SnSi3S8 (Pmmm)

SnSi3S8 was built from SnSi3O8 (Pmmm; itself made from SiO2 by substitution) by replacing O by S.

The geometry is from PBEsol (VASP, 520 eV cutoff) under symmetry constraints. Values from the machine-learned potential MACE-MPA-0 follow a separate relaxation.

Computing times, on virtual CPUs of a shared server
Method | k-points | One run
PBEsol (VASP) | 8×4×4 | 2.4 min on 4 CPUs
MACE-MPA-0 | n/a | under 1 s on 1 CPU
One run is the wall time to compute the 12-atom cell from scratch, at fixed geometry with those k-points, plus any analysis of its bands, orbitals and charges, which differs between methods.

A machine-learned potential finds that this structure, once disturbed, distorts and gains at least 261 meV per atom. The formation energy's elemental references include the S8 molecule.

The crystal is orthorhombic (Pmmm). Its primitive cell in POSCAR format:
SnSi3S8
1.0
3.4222 0 0
0 8.0905 0
0 0 8.1407
S Si Sn
8 3 1
Direct
0 0 0.3132
0.5 0.7119 0.5
0 0 0.6868
0.5 0.2881 0.5
0 0.5 0.8217
0.5 0.1855 0
0 0.5 0.1783
0.5 0.8145 0
0.5 0 0.5
0 0 0
0.5 0.5 0
0 0.5 0.5

Si has 6 S at 2.24 to 2.55 Å; Sn has 6 S at 2.42 to 2.62 Å.

Formation energy (eV/atom): PBEsol gives −0.311, MACE-MPA-0 gives −0.194
Volume per atom (Å³): PBEsol gives 18.78, MACE-MPA-0 gives 19.97

It has no band gap in PBEsol.

At 0 K, MACE-MPA-0 finds it unstable, with imaginary vibration at the zone centre (down to 265i cm⁻¹).